Relaxed structures: C7H5NO5

In C7H5NO5, every O atom was replaced by S, Se or Te. Each began in the structure of C7H5NO5, and the atoms and the lattice relaxed within its symmetry.

C7H5NO5 (P-1), relaxed in r2SCAN+D3(BJ):
{"group": "P-1", "cell": {"a": 5.024, "b": 8.687, "c": 9.233, "alpha": 62.44, "beta": 74.9, "gamma": 83.41}, "sites": [["C", "2i", 0.0637, 0.2053, 0.6981], ["C", "2i", 0.073, 0.7094, 0.0806], ["C", "2i", 0.0987, 0.1965, 0.8464], ["C", "2i", 0.1493, 0.6907, 0.3748], ["C", "2i", 0.2477, 0.1101, 0.6167], ["C", "2i", 0.2818, 0.6052, 0.1524], ["C", "2i", 0.3203, 0.5968, 0.2979], ["H", "2i", 0.0513, 0.7416, 0.56], ["H", "2i", 0.26, 0.1177, 0.9035], ["H", "2i", 0.411, 0.5302, 0.0958], ["H", "2i", 0.4488, 0.0467, 0.366], ["H", "2i", 0.4799, 0.5156, 0.3557], ["N", "2i", 0.0335, 0.7193, 0.9271], ["O", "2i", 0.1572, 0.1921, 0.1307], ["O", "2i", 0.1933, 0.6401, 0.8597], ["O", "2i", 0.1952, 0.6764, 0.5159], ["O", "2i", 0.2341, 0.1275, 0.4774], ["O", "2i", 0.424, 0.0085, 0.7003]]}

C7H5NO5 (P-1), relaxed in rVV10:
{"group": "P-1", "cell": {"a": 5.031, "b": 8.766, "c": 9.266, "alpha": 118.21, "beta": 98.89, "gamma": 96.8}, "sites": [["C", "2i", 0.0607, 0.0957, 0.3017], ["C", "2i", 0.0745, 0.211, 0.9205], ["C", "2i", 0.0973, 0.9564, 0.1532], ["C", "2i", 0.1541, 0.9364, 0.6257], ["C", "2i", 0.245, 0.2724, 0.3836], ["C", "2i", 0.2855, 0.244, 0.8491], ["C", "2i", 0.3254, 0.1073, 0.7033], ["H", "2i", 0.0578, 0.6992, 0.4377], ["H", "2i", 0.2601, 0.9786, 0.0963], ["H", "2i", 0.4153, 0.3756, 0.9059], ["H", "2i", 0.4469, 0.5876, 0.6343], ["H", "2i", 0.4862, 0.1313, 0.6455], ["N", "2i", 0.0318, 0.3538, 0.0743], ["O", "2i", 0.1636, 0.6781, 0.8686], ["O", "2i", 0.1933, 0.5025, 0.1445], ["O", "2i", 0.202, 0.8101, 0.4831], ["O", "2i", 0.2299, 0.3949, 0.5238], ["O", "2i", 0.4244, 0.2902, 0.2993]]}

C7H5NO5 (P-1), relaxed in r2SCAN+D4:
{"group": "P-1", "cell": {"a": 5.049, "b": 8.705, "c": 9.24, "alpha": 62.38, "beta": 74.82, "gamma": 83.17}, "sites": [["C", "2i", 0.0643, 0.2053, 0.698], ["C", "2i", 0.0731, 0.7094, 0.0811], ["C", "2i", 0.0988, 0.1967, 0.8461], ["C", "2i", 0.1484, 0.6911, 0.375], ["C", "2i", 0.2481, 0.1101, 0.6167], ["C", "2i", 0.2816, 0.6056, 0.1528], ["C", "2i", 0.3196, 0.5974, 0.2981], ["H", "2i", 0.0502, 0.7423, 0.5598], ["H", "2i", 0.2598, 0.1182, 0.9031], ["H", "2i", 0.411, 0.5308, 0.0961], ["H", "2i", 0.4488, 0.0464, 0.366], ["H", "2i", 0.4791, 0.5166, 0.3558], ["N", "2i", 0.0344, 0.7193, 0.9276], ["O", "2i", 0.1553, 0.192, 0.1306], ["O", "2i", 0.1939, 0.677, 0.5159], ["O", "2i", 0.194, 0.6399, 0.8605], ["O", "2i", 0.2346, 0.1272, 0.4776], ["O", "2i", 0.4242, 0.0087, 0.7002]]}

C7H5NS5 (P-1), relaxed in rVV10:
{"group": "P-1", "cell": {"a": 4.05, "b": 10.305, "c": 11.929, "alpha": 85.53, "beta": 86.67, "gamma": 85.04}, "sites": [["C", "2i", 0.0403, 0.2936, 0.7656], ["C", "2i", 0.0559, 0.9187, 0.3045], ["C", "2i", 0.0625, 0.1547, 0.7747], ["C", "2i", 0.1159, 0.6418, 0.3315], ["C", "2i", 0.1761, 0.3577, 0.8566], ["C", "2i", 0.2079, 0.8542, 0.3991], ["C", "2i", 0.235, 0.7194, 0.4109], ["H", "2i", 0.0333, 0.4378, 0.2736], ["H", "2i", 0.182, 0.1019, 0.8459], ["H", "2i", 0.3062, 0.9096, 0.4619], ["H", "2i", 0.3532, 0.6694, 0.4839], ["H", "2i", 0.4417, 0.3491, 0.0244], ["N", "2i", 0.0214, 0.0583, 0.292], ["S", "2i", 0.1862, 0.4742, 0.3669], ["S", "2i", 0.197, 0.5179, 0.865], ["S", "2i", 0.2927, 0.8551, 0.7801], ["S", "2i", 0.3069, 0.1523, 0.339], ["S", "2i", 0.3314, 0.2511, 0.9697]]}

C7H5NS5 (P-1), relaxed in r2SCAN+D4:
{"group": "P-1", "cell": {"a": 4.003, "b": 10.307, "c": 12.132, "alpha": 85.51, "beta": 87.95, "gamma": 85.45}, "sites": [["C", "2i", 0.0379, 0.2932, 0.7644], ["C", "2i", 0.0453, 0.9186, 0.3054], ["C", "2i", 0.0645, 0.1552, 0.7737], ["C", "2i", 0.1161, 0.6438, 0.3324], ["C", "2i", 0.1694, 0.3582, 0.8545], ["C", "2i", 0.1945, 0.8559, 0.3999], ["C", "2i", 0.2276, 0.7221, 0.4117], ["H", "2i", 0.0429, 0.4423, 0.2728], ["H", "2i", 0.1806, 0.1037, 0.8452], ["H", "2i", 0.2849, 0.9121, 0.4629], ["H", "2i", 0.3427, 0.6731, 0.4846], ["H", "2i", 0.4393, 0.3516, 0.0193], ["N", "2i", 0.0056, 0.0572, 0.2928], ["S", "2i", 0.1807, 0.5176, 0.8636], ["S", "2i", 0.1891, 0.4781, 0.3673], ["S", "2i", 0.2972, 0.152, 0.3347], ["S", "2i", 0.3115, 0.8593, 0.7788], ["S", "2i", 0.3328, 0.2539, 0.9649]]}

C7H5NTe5 (P-1), relaxed in rVV10:
{"group": "P-1", "cell": {"a": 6.579, "b": 9.69, "c": 10.59, "alpha": 112.71, "beta": 93.58, "gamma": 90.17}, "sites": [["C", "2i", 0.0035, 0.0906, 0.3121], ["C", "2i", 0.0056, 0.9738, 0.178], ["C", "2i", 0.1018, 0.1635, 0.8641], ["C", "2i", 0.1479, 0.9288, 0.6027], ["C", "2i", 0.1631, 0.2057, 0.3518], ["C", "2i", 0.2374, 0.1816, 0.7731], ["C", "2i", 0.2602, 0.065, 0.6487], ["H", "2i", 0.0474, 0.6598, 0.385], ["H", "2i", 0.1016, 0.988, 0.1032], ["H", "2i", 0.3198, 0.2877, 0.7988], ["H", "2i", 0.3656, 0.0826, 0.5803], ["H", "2i", 0.446, 0.7, 0.664], ["N", "2i", 0.0627, 0.2772, 0.9903], ["Te", "2i", 0.199, 0.4123, 0.512], ["Te", "2i", 0.2461, 0.7843, 0.4088], ["Te", "2i", 0.2589, 0.6561, 0.9723], ["Te", "2i", 0.284, 0.4371, 0.1028], ["Te", "2i", 0.4106, 0.1586, 0.2168]]}

C7H5NTe5 (P-1), relaxed in r2SCAN+D4:
{"group": "P-1", "cell": {"a": 6.528, "b": 9.753, "c": 10.654, "alpha": 66.87, "beta": 85.76, "gamma": 89.79}, "sites": [["C", "2i", 0.0035, 0.0834, 0.6937], ["C", "2i", 0.0089, 0.9625, 0.8235], ["C", "2i", 0.0999, 0.1721, 0.1369], ["C", "2i", 0.1484, 0.9316, 0.391], ["C", "2i", 0.1591, 0.2001, 0.6575], ["C", "2i", 0.2395, 0.1845, 0.2259], ["C", "2i", 0.2626, 0.0655, 0.3471], ["H", "2i", 0.0428, 0.6638, 0.6017], ["H", "2i", 0.1097, 0.9706, 0.8968], ["H", "2i", 0.3245, 0.288, 0.2015], ["H", "2i", 0.3706, 0.0785, 0.4143], ["H", "2i", 0.4548, 0.7053, 0.3224], ["N", "2i", 0.0604, 0.2897, 0.0145], ["Te", "2i", 0.1949, 0.4055, 0.5012], ["Te", "2i", 0.2448, 0.783, 0.579], ["Te", "2i", 0.2528, 0.6516, 0.026], ["Te", "2i", 0.2823, 0.4422, 0.9004], ["Te", "2i", 0.3968, 0.1587, 0.7941]]}
